Relaxed structures: Mn3N2

In Mn3N2, the spins of the Mn atoms were started parallel, alternating in sign from one plane of Mn to the next, or absent. The atoms, the lattice and the sizes of the moments relaxed in each state.

Mn3N2 (I4/mmm), spins ferromagnetic, relaxed in r2SCAN (VASP):
{"group": "I4/mmm", "cell": {"a": 2.938, "c": 12.068}, "sites": [["Mn", "2a", 0, 0, 0], ["Mn", "4e", 0, 0, 0.3377], ["N", "4e", 0, 0, 0.1611]]}

Mn3N2 (I4/mmm), spins ferromagnetic, relaxed in PBEsol (VASP):
{"group": "I4/mmm", "cell": {"a": 2.796, "c": 11.864}, "sites": [["Mn", "2a", 0, 0, 0], ["Mn", "4e", 0, 0, 0.3212], ["N", "4e", 0, 0, 0.1567]]}

Mn3N2 (I4/mmm), spins alternating (100) planes, relaxed in r2SCAN (VASP):
{"group": "I4/mmm", "cell": {"a": 2.966, "c": 12.083}, "sites": [["Mn", "2a", 0, 0, 0], ["Mn", "4e", 0, 0, 0.3333], ["N", "4e", 0, 0, 0.1603]]}

Mn3N2 (I4/mmm), spins alternating (100) planes, relaxed in PBEsol (VASP):
{"group": "I4/mmm", "cell": {"a": 2.818, "c": 11.588}, "sites": [["Mn", "2a", 0, 0, 0], ["Mn", "4e", 0, 0, 0.3418], ["N", "4e", 0, 0, 0.1631]]}

Mn3N2 (started in I4/mmm), spins alternating (110) planes, relaxed in r2SCAN (VASP):
{"group": "Cmmm", "cell": {"a": 4.174, "b": 12.279, "c": 4.098}, "sites": [["Mn", "2a", 0, 0, 0], ["Mn", "2c", 0, 0.5, 0.5], ["Mn", "4i", 0, 0.3371, 0], ["Mn", "4j", 0, 0.163, 0.5], ["N", "4i", 0, 0.1591, 0], ["N", "4j", 0, 0.3409, 0.5]]}

Mn3N2 (started in I4/mmm), spins alternating (110) planes, relaxed in PBEsol (VASP):
{"group": "Fmmm", "cell": {"a": 3.945, "b": 4.036, "c": 11.768}, "sites": [["Mn", "4a", 0, 0, 0], ["Mn", "8i", 0, 0, 0.3359], ["N", "8i", 0, 0, 0.1611]]}

Mn3N2 (I4/mmm), no spin, relaxed in r2SCAN (VASP):
{"group": "I4/mmm", "cell": {"a": 2.756, "c": 11.256}, "sites": [["Mn", "2a", 0, 0, 0], ["Mn", "4e", 0, 0, 0.35], ["N", "4e", 0, 0, 0.1671]]}

Mn3N2 (I4/mmm), no spin, relaxed in PBEsol (VASP):
{"group": "I4/mmm", "cell": {"a": 2.738, "c": 11.238}, "sites": [["Mn", "2a", 0, 0, 0], ["Mn", "4e", 0, 0, 0.3488], ["N", "4e", 0, 0, 0.1665]]}
